Computed properties of MgScGaO4 (R3m)

The starting structure is that of InGaZnO4 (R3m), with Zn replaced by Mg and In replaced by Sc.

We optimised the atoms and lattice with plane-wave PBE in VASP, keeping the symmetry. For comparison we relaxed it with the machine-learned potential SevenNet-0.

Computing times, on virtual CPUs of a shared server
Method | k-points | One run
PBE (VASP) | 9×9×9 | 2.3 min on 1 CPU
SevenNet-0 | n/a | under 1 s on 1 CPU
One run is the wall time to compute the 7-atom cell from scratch, at fixed geometry with those k-points, plus any analysis of its bands, orbitals and charges, which differs between methods.

The crystal is trigonal (R3m). Its primitive cell in fractional coordinates:
a, b, c = 3.333, 3.333, 8.66 Å; α, β, γ = 90°, 101.09°, 120°
O 0.5933 0.2966 0.8899
O 0.4189 0.7094 0.1283
O 0.2449 0.1224 0.3673
O 0.7307 0.8654 0.5961
Mg 0.4347 0.2174 0.652
Sc 0.0045 0.0022 0.0067
Ga 0.5731 0.7866 0.3597

Mg has 5 O at 1.98 to 2.40 Å; Sc has 6 O at 2.16 to 2.18 Å; Ga has 5 O at 1.93 to 2.00 Å.

At 0 K, PBE finds no imaginary vibration at the zone centre.

Property | Method and value
Band gap (eV) | PBE gives 3.10
Formation energy (eV/atom) | PBE gives −2.694, SevenNet-0 gives −2.729
Volume per atom (Å³) | PBE gives 11.60, SevenNet-0 gives 11.59
Bulk modulus (GPa) | PBE gives 156, SevenNet-0 gives 149
Harmonic-mean electron mass (m_e) | PBE gives 0.414
Shear modulus (GPa) | PBE gives 67, SevenNet-0 gives 61
Debye temperature from elasticity (K) | PBE gives 593, SevenNet-0 gives 562
Highest TO phonon at Γ (cm⁻¹) | PBE gives 643, SevenNet-0 gives 642

In PBE the gap is nearly direct; the valence edge is mainly O p; the conduction edge is mainly Ga s and O s.

A sample of this composition has been made, with a cell that fits R-3m (quoted by Murat et al., 2011).